Computed properties of CaSc2Ir3 (P4/mmm)

CaSc2Ir3 was derived from CaSc2Pt3 (P4/mmm) by replacing Pt by Ir.

Method
Structure relaxed by r2SCAN in our DFT code. Relaxed separately: the hybrid HSE06 (our DFT code), PBEsol (our DFT code) and the machine-learned potential PET-OMat-S.

Computing times, on virtual CPUs of a shared AMD EPYC server
Method | k-points | One run
r2SCAN (our DFT code) | 11×11×4 | 40 s on 1 CPU
r2SCAN (VASP) | 11×11×4 | not given
PBEsol (our DFT code) | 11×11×4 | 30 s on 1 CPU
r2SCAN (our DFT code, second run) | 11×11×4 | 24 s on 1 CPU
HSE06 (our DFT code) | 9×9×3 | 38 s on 4 CPUs
HSE12s (our DFT code) | 9×9×3 | 41 s on 4 CPUs
PET-OMat-S | n/a | under 1 s on 1 CPU
One run is the wall time to compute the 6-atom cell from scratch, at fixed geometry with those k-points, plus any analysis of its bands, orbitals and charges, which differs between methods.

HSE06 tends to make a metal's bands too wide and its moments too large, so a GGA is often nearer to measurement. The density of states is a broadened average over interpolated bands, and can be 20% or more from the value at the Fermi level itself.

Structure
The crystal is tetragonal (P4/mmm). Its primitive cell in extended XYZ format, in Å:
6
Lattice="3.2373 0 0 0 3.2373 0 0 0 10.0209" pbc="T T T"
Ca 0 0 0
Sc 0 0 3.389
Sc 0 0 6.632
Ir 1.619 1.619 5.01
Ir 1.619 1.619 1.92
Ir 1.619 1.619 8.101

Properties
Property | Method and value
Formation energy (eV/atom) | r2SCAN gives −0.822, HSE06 gives −0.847, PBEsol gives −0.698, PET-OMat-S gives −0.737
Volume per atom (Å³) | r2SCAN gives 17.50, HSE06 gives 17.45, PBEsol gives 17.09, PET-OMat-S gives 17.87
Bulk modulus (GPa) | HSE06 gives 138, PBEsol gives 139, PET-OMat-S gives 123
Density of states at E_F (states/eV per atom) | r2SCAN gives 0.38, HSE06 gives 0.37, PBEsol gives 0.39
Highest phonon at Γ (cm⁻¹) | r2SCAN gives 320, PBEsol gives 321, PET-OMat-S gives 310

It has no band gap in r2SCAN. It has none in HSE06 or HSE12s either.

Stability
At 0 K, r2SCAN finds no imaginary vibration at the zone centre.